Relaxed structures: Ag5NiSn2

Biaxial strain was applied to Ag5NiSn2 in the (100) plane. Positive strain is tensile. Indices refer to the conventional cell of the ordered crystal (Pm). The atoms and the rest of the lattice relaxed, so that the only stress is the imposed one.

Ag5NiSn2 (Pm), -0.5% biaxial strain in the (100) plane, relaxed in PBEsol (VASP):
{"group": "Pm", "cell": {"a": 5.021, "b": 4.623, "c": 5.891, "beta": 90.64}, "sites": [["Ag", "1a", 0.1555, 0, 0.7477], ["Ag", "1a", 0.1736, 0, 0.2514], ["Ag", "1a", 0.6783, 0, 0.496], ["Ag", "1b", 0.323, 0.5, 0.0004], ["Ag", "1b", 0.836, 0.5, 0.2492], ["Ni", "1b", 0.819, 0.5, 0.7544], ["Sn", "1a", 0.6815, 0, 0.981], ["Sn", "1b", 0.3331, 0.5, 0.52]]}

Ag5NiSn2 (Pm), +0.5% biaxial strain in the (100) plane, relaxed in PBEsol (VASP):
{"group": "Pm", "cell": {"a": 4.956, "b": 4.67, "c": 5.95, "beta": 90.41}, "sites": [["Ag", "1a", 0.1596, 0, 0.7474], ["Ag", "1a", 0.1749, 0, 0.2506], ["Ag", "1a", 0.6789, 0, 0.4977], ["Ag", "1b", 0.3218, 0.5, 0.9992], ["Ag", "1b", 0.8325, 0.5, 0.2495], ["Ni", "1b", 0.8207, 0.5, 0.7531], ["Sn", "1a", 0.6831, 0, 0.9817], ["Sn", "1b", 0.3285, 0.5, 0.5207]]}

Ag5NiSn2 (Pm), +1% biaxial strain in the (100) plane, relaxed in PBEsol (VASP):
{"group": "Pm", "cell": {"a": 4.923, "b": 4.693, "c": 5.98, "beta": 90.33}, "sites": [["Ag", "1a", 0.1619, 0, 0.7472], ["Ag", "1a", 0.176, 0, 0.2501], ["Ag", "1a", 0.6795, 0, 0.4985], ["Ag", "1b", 0.3209, 0.5, 0.9985], ["Ag", "1b", 0.8305, 0.5, 0.25], ["Ni", "1b", 0.8208, 0.5, 0.7526], ["Sn", "1a", 0.6845, 0, 0.982], ["Sn", "1b", 0.3259, 0.5, 0.5211]]}

Ag5NiSn2 (Pm), +1% biaxial strain in the (100) plane, other dimensions held, relaxed in PBEsol (VASP):
{"group": "Pm", "cell": {"a": 4.987, "b": 4.693, "c": 5.98, "beta": 90.53}, "sites": [["Ag", "1a", 0.1589, 0, 0.747], ["Ag", "1a", 0.1747, 0, 0.2505], ["Ag", "1a", 0.6791, 0, 0.4973], ["Ag", "1b", 0.3213, 0.5, 0.9992], ["Ag", "1b", 0.8334, 0.5, 0.2497], ["Ni", "1b", 0.8198, 0.5, 0.7538], ["Sn", "1a", 0.6833, 0, 0.9811], ["Sn", "1b", 0.3296, 0.5, 0.5213]]}
